Relaxed structures: SnTe2

A uniaxial stress strained SnTe2 along [0001]. Positive strain is tensile. The atoms and the rest of the lattice relaxed, so that the only stress is the imposed one.

SnTe2 (P63mc), relaxed in r2SCAN+D3(BJ) (VASP):
{"group": "P6_3mc", "cell": {"a": 4.153, "c": 12.736}, "sites": [["Sn", "2b", "1/3", "2/3", 0.4995], ["Te", "2a", 0, 0, 0.1374], ["Te", "2b", "1/3", "2/3", 0.8632]]}

SnTe2 (P63mc), -3% uniaxial strain along [0001], relaxed in r2SCAN+D3(BJ) (VASP):
{"group": "P6_3mc", "cell": {"a": 4.183, "c": 12.353}, "sites": [["Sn", "2b", "1/3", "2/3", 0.4992], ["Te", "2a", 0, 0, 0.1411], ["Te", "2b", "1/3", "2/3", 0.8599]]}

SnTe2 (P63mc), -3% uniaxial strain along [0001], relaxed in rev-vdW-DF2 (VASP) (doubtful: it relaxed to a cell whose proportions differ from the given one's by over 8%):
{"group": "P6_3mc", "cell": {"a": 4.293, "c": 11.732}, "sites": [["Sn", "2b", "1/3", "2/3", 0.4977], ["Te", "2a", 0, 0, 0.1512], ["Te", "2b", "1/3", "2/3", 0.8512]]}

SnTe2 (P63mc), -1.5% uniaxial strain along [0001], relaxed in r2SCAN+D3(BJ) (VASP):
{"group": "P6_3mc", "cell": {"a": 4.167, "c": 12.544}, "sites": [["Sn", "2b", "1/3", "2/3", 0.4994], ["Te", "2a", 0, 0, 0.1393], ["Te", "2b", "1/3", "2/3", 0.8616]]}

SnTe2 (P63mc), -1.5% uniaxial strain along [0001], relaxed in rev-vdW-DF2 (VASP):
{"group": "P6_3mc", "cell": {"a": 4.267, "c": 11.913}, "sites": [["Sn", "2b", "1/3", "2/3", 0.498], ["Te", "2a", 0, 0, 0.1504], ["Te", "2b", "1/3", "2/3", 0.8518]]}

SnTe2 (P63mc), +1.5% uniaxial strain along [0001], relaxed in r2SCAN+D3(BJ) (VASP):
{"group": "P6_3mc", "cell": {"a": 4.141, "c": 12.926}, "sites": [["Sn", "2b", "1/3", "2/3", 0.4996], ["Te", "2a", 0, 0, 0.1357], ["Te", "2b", "1/3", "2/3", 0.8649]]}

SnTe2 (P63mc), +1.5% uniaxial strain along [0001], relaxed in rev-vdW-DF2 (VASP):
{"group": "P6_3mc", "cell": {"a": 4.219, "c": 12.276}, "sites": [["Sn", "2b", "1/3", "2/3", 0.4986], ["Te", "2a", 0, 0, 0.1479], ["Te", "2b", "1/3", "2/3", 0.8537]]}

SnTe2 (P63mc), +3% uniaxial strain along [0001], relaxed in r2SCAN+D3(BJ) (VASP):
{"group": "P6_3mc", "cell": {"a": 4.129, "c": 13.117}, "sites": [["Sn", "2b", "1/3", "2/3", 0.4997], ["Te", "2a", 0, 0, 0.1339], ["Te", "2b", "1/3", "2/3", 0.8666]]}

SnTe2 (P63mc), +3% uniaxial strain along [0001], relaxed in rev-vdW-DF2 (VASP):
{"group": "P6_3mc", "cell": {"a": 4.197, "c": 12.457}, "sites": [["Sn", "2b", "1/3", "2/3", 0.4989], ["Te", "2a", 0, 0, 0.1462], ["Te", "2b", "1/3", "2/3", 0.8552]]}

SnTe2 (P63mc), +3% uniaxial strain along [0001], other dimensions held, relaxed in r2SCAN+D3(BJ) (VASP):
{"group": "P6_3mc", "cell": {"a": 4.154, "c": 13.117}, "sites": [["Sn", "2b", "1/3", "2/3", 0.4997], ["Te", "2a", 0, 0, 0.1334], ["Te", "2b", "1/3", "2/3", 0.8671]]}

SnTe2 (P63mc), +3% uniaxial strain along [0001], other dimensions held, relaxed in rev-vdW-DF2 (VASP):
{"group": "P6_3mc", "cell": {"a": 4.242, "c": 12.457}, "sites": [["Sn", "2b", "1/3", "2/3", 0.4988], ["Te", "2a", 0, 0, 0.1455], ["Te", "2b", "1/3", "2/3", 0.8559]]}
